GeBi2Ga2Te7 (P-3m1)

GeBi2Ga2Te7 was built from GeBi2Sb2Te7 (P-3m1; itself made from GeSb4Te7 by substitution) by replacing Sb by Ga.

Structure relaxed by rev-vdW-DF2 in the program VASP.

Computing times, on virtual CPUs of a shared server
Method | k-points | One run
rev-vdW-DF2 (VASP) | 9×9×2 | 3.2 min on 12 CPUs
One run is the wall time to compute the 12-atom cell from scratch, at fixed geometry with those k-points, plus any analysis of its bands, orbitals and charges, which differs between methods.

A machine-learned potential finds that this structure, once disturbed, distorts and gains at least 13 meV per atom. The density of states is a broadened average over interpolated bands, and can be 20% or more from the value at the Fermi level itself.

The crystal is trigonal (P-3m1). Its primitive cell in POSCAR format:
GeBi2Ga2Te7
1.0
2.1154 0 3.664
-4.2309 0 0
0 -23.3085 0
Ge Ga Te Bi
1 2 7 2
Direct
0 0 0.5
0.6667 0.3333 0.6522
0.3333 0.6667 0.3478
0.6667 0.3333 0.1702
0.3333 0.6667 0.8298
0 0 0.29
0.3333 0.6667 0.5706
0.6667 0.3333 0.4294
0 0 0
0 0 0.71
0.3333 0.6667 0.0917
0.6667 0.3333 0.9083

Formation energy (eV/atom): rev-vdW-DF2 gives −0.164
Volume per atom (Å³): rev-vdW-DF2 gives 30.11
Density of states within 0.4 eV of E_F (states/eV per atom): rev-vdW-DF2 gives 0.34

It has no band gap in rev-vdW-DF2, and the states at the Fermi level are mainly Te p.